Ca2GdPt3As3 (I41md)

The starting structure is that of CaPtAs (I41md), with the Ca on one of its sites replaced by Gd.

Method
VASP relaxed the atoms and the lattice in PBE+U, with PBE PAW potentials (Ca_pv, As, Gd, Pt), a 520 eV cutoff, Gaussian smearing of 0.1 eV, U = 6 eV on Gd f and 6×6×6 k-points along the computed cell's own vectors. The spins are collinear and spin–orbit coupling is left out, so no moment has an orbital part. An atom's moment is the part within a sphere round it, so the atoms' moments needn't add up to the cell's. In a test, a search of spin orders like the one below ended with antiparallel spins for three in four known antiferromagnets, and with parallel ones for seven in eight ferromagnets.

Computing times, on virtual CPUs of a shared Intel Xeon server
Method | k-points | Work | Runs | Total CPU time
PBE+U (VASP) | 6×6×6 | 1 cell of 18 atoms, relaxed | 5 | 14 h
A total includes any relaxation, mostly from another method's geometry, and further runs for band edges, spin states, other properties or references, whose cells and meshes can differ.

The PBE+U formation energy is against the pure elements, each relaxed by the same method, and has no fitted corrections. In a test on known compounds, such values lay typically 0.05 eV per atom from measured enthalpies, and over 0.18 in one case of ten. It doesn't show whether the crystal is stable against other compounds.

Structure
The crystal is tetragonal (I41md). Its 18-atom cell in extended XYZ format, in Å:
18
Lattice="0 -4.205 0 -4.205 0 0 2.1025 -2.1025 -22.2195" pbc="T T T"
Ca 0 -2.102 -22.206
Ca -2.102 -2.102 -11.096
Ca 0 -2.102 -14.757
Ca -2.102 -2.102 -3.647
As 0 -2.102 -8.61
As 0 -4.205 -12.323
As 0 -2.102 -1.213
As 0 -4.205 -19.72
As 0 -4.205 -4.901
As -2.102 -4.205 -16.01
Gd -2.102 -4.205 -7.367
Gd -2.102 -2.102 -18.477
Pt 0 -4.205 -17.264
Pt 0 -2.102 -6.154
Pt -2.102 -4.205 -20.977
Pt 0 -4.205 -2.425
Pt -2.102 -4.205 -13.535
Pt 0 -4.205 -9.867

Spin moments in μB, in the same order of atoms:
PBE+U: 0.00 0.00 0.00 0.00 −0.02 0.00 0.00 −0.02 −0.01 −0.01 6.90 6.90 −0.02 −0.02 −0.02 0.00 0.00 −0.02

Results
Net spin moment of the 18-atom cell: PBE+U gives 14.26 μB
Formation energy: PBE+U gives −1.066 eV/atom
Volume: PBE+U gives 21.83 Å³ per atom

In PBE+U the state given has parallel spins, and no gap or one of under 0.1 eV. Its spins started with sizes of 7 μB on Gd. The crystal was first relaxed from a start with parallel spins, and one other pattern of signs was then tried at that geometry. The first state is the one given. The other had antiparallel spins that cancel, and lay within 1 meV per atom of Gd of it, above or below. So small a difference leaves the true order open. The relaxation kept the symmetry of the atoms and their starting spins. Any distortions of under 0.02 Å were then averaged out.